Relaxed structures: Cs2KMoCl6

In Cs2KMoCl6, every Cl atom was replaced by Br or I. Each began in the structure of Cs2KMoCl6, and the atoms and the lattice relaxed within its symmetry.

Cs2KMoCl6 (Fm-3m), spin-polarized, relaxed in AM05 (VASP):
{"group": "Fm-3m", "cell": {"a": 10.881}, "sites": [["Cl", "24e", 0, 0, 0.2766], ["Cs", "8c", 0.25, 0.25, 0.25], ["K", "4a", 0, 0, 0], ["Mo", "4b", 0, 0, 0.5]]}

Cs2KMoCl6 (Fm-3m), spin-polarized, relaxed in OFR2 (VASP):
{"group": "Fm-3m", "cell": {"a": 10.666}, "sites": [["Cl", "24e", 0, 0, 0.2723], ["Cs", "8c", 0.25, 0.25, 0.25], ["K", "4a", 0, 0, 0], ["Mo", "4b", 0, 0, 0.5]]}

Cs2KMoBr6 (Fm-3m), spin-polarized, relaxed in OFR2 (VASP):
{"group": "Fm-3m", "cell": {"a": 11.228}, "sites": [["Br", "24e", 0, 0, 0.2708], ["Cs", "8c", 0.25, 0.25, 0.25], ["K", "4a", 0, 0, 0], ["Mo", "4b", 0, 0, 0.5]]}

Cs2KMoI6 (Fm-3m), spin-polarized, unstable to distortion according to a learned potential, relaxed in HSE06 (our DFT code):
{"group": "Fm-3m", "cell": {"a": 12.349}, "sites": [["Cs", "8c", 0.25, 0.25, 0.25], ["I", "24e", 0, 0, 0.2729], ["K", "4a", 0, 0, 0], ["Mo", "4b", 0, 0, 0.5]]}

Cs2KMoI6 (Fm-3m), spin-polarized, unstable to distortion according to a learned potential, relaxed in PBEsol (our DFT code):
{"group": "Fm-3m", "cell": {"a": 12.071}, "sites": [["Cs", "8c", 0.25, 0.25, 0.25], ["I", "24e", 0, 0, 0.2709], ["K", "4a", 0, 0, 0], ["Mo", "4b", 0, 0, 0.5]]}

Cs2KMoI6 (Fm-3m), spin-polarized, unstable to distortion according to a learned potential, relaxed in r2SCAN (our DFT code):
{"group": "Fm-3m", "cell": {"a": 12.284}, "sites": [["Cs", "8c", 0.25, 0.25, 0.25], ["I", "24e", 0, 0, 0.2708], ["K", "4a", 0, 0, 0], ["Mo", "4b", 0, 0, 0.5]]}

Cs2KMoI6 (Fm-3m), spin-polarized, unstable to distortion according to a learned potential, relaxed in AM05 (VASP):
{"group": "Fm-3m", "cell": {"a": 12.309}, "sites": [["Cs", "8c", 0.25, 0.25, 0.25], ["I", "24e", 0, 0, 0.2742], ["K", "4a", 0, 0, 0], ["Mo", "4b", 0, 0, 0.5]]}

Cs2KMoBr6 (Fm-3m), held on the lattice of Cs2KMoCl6, spin-polarized, relaxed in HSE06 (our DFT code):
{"group": "Fm-3m", "cell": {"a": 10.918}, "sites": [["Br", "24e", 0, 0, 0.2672], ["Cs", "8c", 0.25, 0.25, 0.25], ["K", "4a", 0, 0, 0], ["Mo", "4b", 0, 0, 0.5]]}

Cs2KMoBr6 (Fm-3m), held on the lattice of Cs2KMoCl6, spin-polarized, relaxed in PBEsol (our DFT code):
{"group": "Fm-3m", "cell": {"a": 10.707}, "sites": [["Br", "24e", 0, 0, 0.2656], ["Cs", "8c", 0.25, 0.25, 0.25], ["K", "4a", 0, 0, 0], ["Mo", "4b", 0, 0, 0.5]]}

Cs2KMoBr6 (Fm-3m), held on the lattice of Cs2KMoCl6, spin-polarized, relaxed in r2SCAN (our DFT code):
{"group": "Fm-3m", "cell": {"a": 10.839}, "sites": [["Br", "24e", 0, 0, 0.2656], ["Cs", "8c", 0.25, 0.25, 0.25], ["K", "4a", 0, 0, 0], ["Mo", "4b", 0, 0, 0.5]]}

Cs2KMoBr6 (Fm-3m), held on the lattice of Cs2KMoCl6, spin-polarized, relaxed in OFR2 (VASP):
{"group": "Fm-3m", "cell": {"a": 10.667}, "sites": [["Br", "24e", 0, 0, 0.2647], ["Cs", "8c", 0.25, 0.25, 0.25], ["K", "4a", 0, 0, 0], ["Mo", "4b", 0, 0, 0.5]]}
